Relaxed structures: LaPo

In LaPo, a fraction x of the La atoms was replaced by Y. Every composition used one cell of 8 atoms with 4 of these sites, and the atoms and the lattice relaxed.

LaPo (Fm-3m), relaxed in PBEsol (our DFT code):
{"group": "Fm-3m", "cell": {"a": 6.543}, "sites": [["La", "4b", 0, 0, 0.5], ["Po", "4a", 0, 0, 0]]}

LaPo (Fm-3m), relaxed in r2SCAN+rVV10+SOC (our DFT code):
{"group": "Fm-3m", "cell": {"a": 6.609}, "sites": [["La", "4b", 0, 0, 0.5], ["Po", "4a", 0, 0, 0]]}

LaPo (Fm-3m), relaxed in r2SCAN-L (VASP):
{"group": "Fm-3m", "cell": {"a": 6.632}, "sites": [["La", "4b", 0, 0, 0.5], ["Po", "4a", 0, 0, 0]]}

LaPo (Fm-3m), relaxed in HSE06 (our DFT code):
{"group": "Fm-3m", "cell": {"a": 6.608}, "sites": [["La", "4b", 0, 0, 0.5], ["Po", "4a", 0, 0, 0]]}

LaPo (Fm-3m), relaxed in HISS (our DFT code):
{"group": "Fm-3m", "cell": {"a": 6.615}, "sites": [["La", "4b", 0, 0, 0.5], ["Po", "4a", 0, 0, 0]]}

La3YPo4 (Pm-3m), relaxed in PBEsol (our DFT code):
{"group": "Pm-3m", "cell": {"a": 6.48}, "sites": [["La", "3d", 0, 0, 0.5], ["Po", "1a", 0, 0, 0], ["Po", "3c", 0, 0.5, 0.5], ["Y", "1b", 0.5, 0.5, 0.5]]}

La3YPo4 (Pm-3m), relaxed in HISS (our DFT code):
{"group": "Pm-3m", "cell": {"a": 6.549}, "sites": [["La", "3d", 0, 0, 0.5], ["Po", "1a", 0, 0, 0], ["Po", "3c", 0, 0.5, 0.5], ["Y", "1b", 0.5, 0.5, 0.5]]}

LaYPo2 (P4/mmm), relaxed in r2SCAN (our DFT code):
{"group": "P4/mmm", "cell": {"a": 4.6, "c": 6.504}, "sites": [["La", "1c", 0.5, 0.5, 0], ["Po", "1a", 0, 0, 0], ["Po", "1d", 0.5, 0.5, 0.5], ["Y", "1b", 0, 0, 0.5]]}

LaYPo2 (P4/mmm), relaxed in PBEsol (our DFT code):
{"group": "P4/mmm", "cell": {"a": 4.534, "c": 6.409}, "sites": [["La", "1c", 0.5, 0.5, 0], ["Po", "1a", 0, 0, 0], ["Po", "1d", 0.5, 0.5, 0.5], ["Y", "1b", 0, 0, 0.5]]}

LaYPo2 (P4/mmm), relaxed in r2SCAN+rVV10+SOC (our DFT code):
{"group": "P4/mmm", "cell": {"a": 4.576, "c": 6.468}, "sites": [["La", "1c", 0.5, 0.5, 0], ["Po", "1a", 0, 0, 0], ["Po", "1d", 0.5, 0.5, 0.5], ["Y", "1b", 0, 0, 0.5]]}

LaYPo2 (P4/mmm), relaxed in r2SCAN-L (VASP):
{"group": "P4/mmm", "cell": {"a": 4.592, "c": 6.491}, "sites": [["La", "1c", 0.5, 0.5, 0], ["Po", "1a", 0, 0, 0], ["Po", "1d", 0.5, 0.5, 0.5], ["Y", "1b", 0, 0, 0.5]]}

LaYPo2 (P4/mmm), relaxed in HSE06 (our DFT code):
{"group": "P4/mmm", "cell": {"a": 4.577, "c": 6.475}, "sites": [["La", "1c", 0.5, 0.5, 0], ["Po", "1a", 0, 0, 0], ["Po", "1d", 0.5, 0.5, 0.5], ["Y", "1b", 0, 0, 0.5]]}

LaYPo2 (P4/mmm), relaxed in HISS (our DFT code):
{"group": "P4/mmm", "cell": {"a": 4.579, "c": 6.477}, "sites": [["La", "1c", 0.5, 0.5, 0], ["Po", "1a", 0, 0, 0], ["Po", "1d", 0.5, 0.5, 0.5], ["Y", "1b", 0, 0, 0.5]]}

LaY3Po4 (Pm-3m), relaxed in PBEsol (our DFT code):
{"group": "Pm-3m", "cell": {"a": 6.336}, "sites": [["La", "1a", 0, 0, 0], ["Po", "1b", 0.5, 0.5, 0.5], ["Po", "3d", 0, 0, 0.5], ["Y", "3c", 0, 0.5, 0.5]]}

LaY3Po4 (Pm-3m), relaxed in HISS (our DFT code):
{"group": "Pm-3m", "cell": {"a": 6.396}, "sites": [["La", "1a", 0, 0, 0], ["Po", "1b", 0.5, 0.5, 0.5], ["Po", "3d", 0, 0, 0.5], ["Y", "3c", 0, 0.5, 0.5]]}

YPo (Fm-3m), relaxed in r2SCAN+rVV10+SOC (our DFT code):
{"group": "Fm-3m", "cell": {"a": 6.304}, "sites": [["Po", "4a", 0, 0, 0], ["Y", "4b", 0, 0, 0.5]]}

YPo (Fm-3m), relaxed in r2SCAN-L (VASP):
{"group": "Fm-3m", "cell": {"a": 6.332}, "sites": [["Po", "4a", 0, 0, 0], ["Y", "4b", 0, 0, 0.5]]}

YPo (Fm-3m), relaxed in HISS (our DFT code):
{"group": "Fm-3m", "cell": {"a": 6.306}, "sites": [["Po", "4a", 0, 0, 0], ["Y", "4b", 0, 0, 0.5]]}
